Relaxed structures: YSeH

A uniaxial stress strained YSeH along [11-20]. Positive strain is tensile. Indices refer to the conventional cell of the ordered crystal (P-6m2). The atoms and the rest of the lattice relaxed, so that the only stress is the imposed one.

YSeH (P-6m2), relaxed in PBEsol (Quantum ESPRESSO):
{"group": "P-6m2", "cell": {"a": 3.793, "c": 3.85}, "sites": [["H", "1a", 0, 0, 0], ["Se", "1d", "1/3", "2/3", 0.5], ["Y", "1e", "2/3", "1/3", 0]]}

YSeH (P-6m2), relaxed in optB86b-vdW (VASP):
{"group": "P-6m2", "cell": {"a": 3.821, "c": 3.893}, "sites": [["H", "1a", 0, 0, 0], ["Se", "1d", "1/3", "2/3", 0.5], ["Y", "1e", "2/3", "1/3", 0]]}

YSeH (P-6m2), relaxed in AM05 (SIESTA):
{"group": "P-6m2", "cell": {"a": 3.809, "c": 3.869}, "sites": [["H", "1a", 0, 0, 0], ["Se", "1d", "1/3", "2/3", 0.5], ["Y", "1e", "2/3", "1/3", 0]]}

YSeH (P-6m2), +0.8% uniaxial strain along [11-20], relaxed in PBEsol (Quantum ESPRESSO):
{"group": "Amm2", "cell": {"a": 3.846, "b": 3.823, "c": 6.556}, "sites": [["H", "2a", 0, 0, 0.3338], ["Se", "2b", 0.5, 0, 0.6663], ["Y", "2a", 0, 0, 0.9999]]}

YSeH (P-6m2), +0.8% uniaxial strain along [11-20], relaxed in optB86b-vdW (VASP):
{"group": "Amm2", "cell": {"a": 3.888, "b": 3.852, "c": 6.606}, "sites": [["H", "2a", 0, 0, 0.3337], ["Se", "2b", 0.5, 0, 0.6664], ["Y", "2a", 0, 0, 0.9999]]}

YSeH (P-6m2), +0.8% uniaxial strain along [11-20], relaxed in r2SCAN (VASP):
{"group": "Amm2", "cell": {"a": 3.914, "b": 3.869, "c": 6.635}, "sites": [["H", "2a", 0, 0, 0.3335], ["Se", "2b", 0.5, 0, 0.6665], ["Y", "2a", 0, 0, 0]]}

YSeH (P-6m2), +0.8% uniaxial strain along [11-20], relaxed in AM05 (SIESTA):
{"group": "Amm2", "cell": {"a": 3.865, "b": 3.839, "c": 6.585}, "sites": [["H", "2a", 0, 0, 0.3337], ["Se", "2b", 0.5, 0, 0.6664], ["Y", "2a", 0, 0, 0.9999]]}

YSeH (P-6m2), +1.6% uniaxial strain along [11-20], relaxed in PBEsol (Quantum ESPRESSO):
{"group": "Amm2", "cell": {"a": 3.841, "b": 3.853, "c": 6.544}, "sites": [["H", "2a", 0, 0, 0.3342], ["Se", "2b", 0.5, 0, 0.6659], ["Y", "2a", 0, 0, 0.9999]]}

YSeH (P-6m2), +1.6% uniaxial strain along [11-20], relaxed in optB86b-vdW (VASP):
{"group": "Amm2", "cell": {"a": 3.884, "b": 3.882, "c": 6.593}, "sites": [["H", "2a", 0, 0, 0.334], ["Se", "2b", 0.5, 0, 0.6661], ["Y", "2a", 0, 0, 0.9999]]}

YSeH (P-6m2), +1.6% uniaxial strain along [11-20], relaxed in r2SCAN (VASP):
{"group": "Amm2", "cell": {"a": 3.91, "b": 3.9, "c": 6.622}, "sites": [["H", "2a", 0, 0, 0.3337], ["Se", "2b", 0.5, 0, 0.6664], ["Y", "2a", 0, 0, 0.9999]]}

YSeH (P-6m2), +1.6% uniaxial strain along [11-20], relaxed in AM05 (SIESTA):
{"group": "Amm2", "cell": {"a": 3.861, "b": 3.87, "c": 6.572}, "sites": [["H", "2a", 0, 0, 0.3341], ["Se", "2b", 0.5, 0, 0.6661], ["Y", "2a", 0, 0, 0.9999]]}

YSeH (P-6m2), +2.4% uniaxial strain along [11-20], relaxed in PBEsol (Quantum ESPRESSO):
{"group": "Amm2", "cell": {"a": 3.837, "b": 3.884, "c": 6.531}, "sites": [["H", "2a", 0, 0, 0.3346], ["Se", "2b", 0.5, 0, 0.6656], ["Y", "2a", 0, 0, 0.9998]]}

YSeH (P-6m2), +2.4% uniaxial strain along [11-20], relaxed in optB86b-vdW (VASP):
{"group": "Amm2", "cell": {"a": 3.879, "b": 3.913, "c": 6.581}, "sites": [["H", "2a", 0, 0, 0.3343], ["Se", "2b", 0.5, 0, 0.6658], ["Y", "2a", 0, 0, 0.9999]]}

YSeH (P-6m2), +2.4% uniaxial strain along [11-20], relaxed in r2SCAN (VASP):
{"group": "Amm2", "cell": {"a": 3.906, "b": 3.931, "c": 6.608}, "sites": [["H", "2a", 0, 0, 0.3338], ["Se", "2b", 0.5, 0, 0.6662], ["Y", "2a", 0, 0, 0.9999]]}

YSeH (P-6m2), +2.4% uniaxial strain along [11-20], relaxed in AM05 (SIESTA):
{"group": "Amm2", "cell": {"a": 3.857, "b": 3.9, "c": 6.56}, "sites": [["H", "2a", 0, 0, 0.3344], ["Se", "2b", 0.5, 0, 0.6658], ["Y", "2a", 0, 0, 0.9998]]}

YSeH (P-6m2), +2.4% uniaxial strain along [11-20], other dimensions held, relaxed in PBEsol (Quantum ESPRESSO):
{"group": "Amm2", "cell": {"a": 3.85, "b": 3.884, "c": 6.569}, "sites": [["H", "2a", 0, 0, 0.3343], ["Se", "2b", 0.5, 0, 0.6659], ["Y", "2a", 0, 0, 0.9998]]}

YSeH (P-6m2), +2.4% uniaxial strain along [11-20], other dimensions held, relaxed in optB86b-vdW (VASP):
{"group": "Amm2", "cell": {"a": 3.893, "b": 3.913, "c": 6.619}, "sites": [["H", "2a", 0, 0, 0.334], ["Se", "2b", 0.5, 0, 0.6661], ["Y", "2a", 0, 0, 0.9999]]}

YSeH (P-6m2), +2.4% uniaxial strain along [11-20], other dimensions held, relaxed in r2SCAN (VASP):
{"group": "Amm2", "cell": {"a": 3.918, "b": 3.931, "c": 6.648}, "sites": [["H", "2a", 0, 0, 0.3337], ["Se", "2b", 0.5, 0, 0.6664], ["Y", "2a", 0, 0, 0.9999]]}

YSeH (P-6m2), +2.4% uniaxial strain along [11-20], other dimensions held, relaxed in AM05 (SIESTA):
{"group": "Amm2", "cell": {"a": 3.869, "b": 3.9, "c": 6.597}, "sites": [["H", "2a", 0, 0, 0.3341], ["Se", "2b", 0.5, 0, 0.666], ["Y", "2a", 0, 0, 0.9999]]}
